TaCu6Al (P4/mmm)

TaCu6Al was built from TaPd6Al (P4/mmm) by replacing Pd by Cu.

Method
Structure relaxed by PBEsol in our DFT code.

Computing times, on virtual CPUs of a shared AMD EPYC server
Method | k-points | One run
PBEsol (our DFT code) | 10×10×5 | 37 s on 1 CPU
One run is the wall time to compute the 8-atom cell from scratch, at fixed geometry with those k-points, plus any analysis of its bands, orbitals and charges, which differs between methods.

PBEsol: This metal's shear constants change too much with the k-mesh or smearing to give. The density of states is a broadened average over interpolated bands, and can be 20% or more from the value at the Fermi level itself.

Properties
Formation energy (eV/atom): PBEsol gives 0.034
Volume per atom (Å³): PBEsol gives 12.61
Density of states at E_F (states/eV per atom): PBEsol gives 0.63
Highest phonon at Γ (cm⁻¹): PBEsol gives 302

It has no band gap in PBEsol, and the states at the Fermi level are mainly Ta d and Cu d. LDA in the program VASP has no result, as it relaxes the crystal to another structure. r2SCAN+SOC in our DFT code has no result, as it relaxes the crystal to another structure.

Stability
At 0 K, PBEsol finds an imaginary vibration in a supercell of 256 atoms, which may only come from too few k-points. In PBEsol it is unstable against its elements.

Structure
The crystal is tetragonal (P4/mmm). Its primitive cell in POSCAR format:
TaCu6Al
1.0
3.8765 0 0
0 3.8765 0
0 0 6.712
Al Cu Ta
1 6 1
Direct
0 0 0.5
0.5 0.5 0
0.5 0.5 0.5
0 0.5 0.2583
0 0.5 0.7417
0.5 0 0.2583
0.5 0 0.7417
0 0 0